Relaxed structures: GeSi7

Biaxial strain was applied to GeSi7 in the (001) plane. Positive strain is tensile. The atoms and the rest of the lattice relaxed, so that the only stress is the imposed one.

GeSi7 (P-4m2), relaxed in PBE (GPAW):
{"group": "P-4m2", "cell": {"a": 3.897, "c": 11.009}, "sites": [["Ge", "1a", 0, 0, 0], ["Si", "1d", 0, 0, 0.5], ["Si", "2f", 0.5, 0.5, 0.2525], ["Si", "2g", 0, 0.5, 0.1294], ["Si", "2g", 0, 0.5, 0.6237]]}

GeSi7 (P-4m2), relaxed in revPBE (VASP):
{"group": "P-4m2", "cell": {"a": 3.909, "c": 11.046}, "sites": [["Ge", "1a", 0, 0, 0], ["Si", "1d", 0, 0, 0.5], ["Si", "2f", 0.5, 0.5, 0.2528], ["Si", "2g", 0, 0.5, 0.1298], ["Si", "2g", 0, 0.5, 0.6236]]}

GeSi7 (P-4m2), -1% biaxial strain in the (001) plane, relaxed in PBE (GPAW):
{"group": "P-4m2", "cell": {"a": 3.858, "c": 11.09}, "sites": [["Ge", "1a", 0, 0, 0], ["Si", "1d", 0, 0, 0.5], ["Si", "2f", 0.5, 0.5, 0.2525], ["Si", "2g", 0, 0.5, 0.1294], ["Si", "2g", 0, 0.5, 0.6237]]}

GeSi7 (P-4m2), -1% biaxial strain in the (001) plane, relaxed in revPBE (VASP):
{"group": "P-4m2", "cell": {"a": 3.87, "c": 11.125}, "sites": [["Ge", "1a", 0, 0, 0], ["Si", "1d", 0, 0, 0.5], ["Si", "2f", 0.5, 0.5, 0.2527], ["Si", "2g", 0, 0.5, 0.1298], ["Si", "2g", 0, 0.5, 0.6236]]}

GeSi7 (P-4m2), -2% biaxial strain in the (001) plane, relaxed in PBE (GPAW):
{"group": "P-4m2", "cell": {"a": 3.819, "c": 11.171}, "sites": [["Ge", "1a", 0, 0, 0], ["Si", "1d", 0, 0, 0.5], ["Si", "2f", 0.5, 0.5, 0.2525], ["Si", "2g", 0, 0.5, 0.1293], ["Si", "2g", 0, 0.5, 0.6237]]}

GeSi7 (P-4m2), -2% biaxial strain in the (001) plane, relaxed in revPBE (VASP):
{"group": "P-4m2", "cell": {"a": 3.831, "c": 11.204}, "sites": [["Ge", "1a", 0, 0, 0], ["Si", "1d", 0, 0, 0.5], ["Si", "2f", 0.5, 0.5, 0.2527], ["Si", "2g", 0, 0.5, 0.1297], ["Si", "2g", 0, 0.5, 0.6236]]}

GeSi7 (P-4m2), -3% biaxial strain in the (001) plane, relaxed in PBE (GPAW):
{"group": "P-4m2", "cell": {"a": 3.78, "c": 11.252}, "sites": [["Ge", "1a", 0, 0, 0], ["Si", "1d", 0, 0, 0.5], ["Si", "2f", 0.5, 0.5, 0.2524], ["Si", "2g", 0, 0.5, 0.1293], ["Si", "2g", 0, 0.5, 0.6237]]}

GeSi7 (P-4m2), -3% biaxial strain in the (001) plane, relaxed in revPBE (VASP):
{"group": "P-4m2", "cell": {"a": 3.792, "c": 11.283}, "sites": [["Ge", "1a", 0, 0, 0], ["Si", "1d", 0, 0, 0.5], ["Si", "2f", 0.5, 0.5, 0.2527], ["Si", "2g", 0, 0.5, 0.1297], ["Si", "2g", 0, 0.5, 0.6236]]}

GeSi7 (P-4m2), -3% biaxial strain in the (001) plane, relaxed in r2SCAN (VASP):
{"group": "P-4m2", "cell": {"a": 3.75, "c": 11.16}, "sites": [["Ge", "1a", 0, 0, 0], ["Si", "1d", 0, 0, 0.5], ["Si", "2f", 0.5, 0.5, 0.2518], ["Si", "2g", 0, 0.5, 0.1284], ["Si", "2g", 0, 0.5, 0.624]]}

GeSi7 (P-4m2), -3% biaxial strain in the (001) plane, relaxed in LDA (SIESTA):
{"group": "P-4m2", "cell": {"a": 3.74, "c": 11.143}, "sites": [["Ge", "1a", 0, 0, 0], ["Si", "1d", 0, 0, 0.5], ["Si", "2f", 0.5, 0.5, 0.252], ["Si", "2g", 0, 0.5, 0.1286], ["Si", "2g", 0, 0.5, 0.624]]}

GeSi7 (P-4m2), -3% biaxial strain in the (001) plane, other dimensions held, relaxed in PBE (GPAW):
{"group": "P-4m2", "cell": {"a": 3.78, "c": 11.009}, "sites": [["Ge", "1a", 0, 0, 0], ["Si", "1d", 0, 0, 0.5], ["Si", "2f", 0.5, 0.5, 0.2524], ["Si", "2g", 0, 0.5, 0.1293], ["Si", "2g", 0, 0.5, 0.6237]]}

GeSi7 (P-4m2), -3% biaxial strain in the (001) plane, other dimensions held, relaxed in revPBE (VASP):
{"group": "P-4m2", "cell": {"a": 3.792, "c": 11.046}, "sites": [["Ge", "1a", 0, 0, 0], ["Si", "1d", 0, 0, 0.5], ["Si", "2f", 0.5, 0.5, 0.2527], ["Si", "2g", 0, 0.5, 0.1297], ["Si", "2g", 0, 0.5, 0.6236]]}
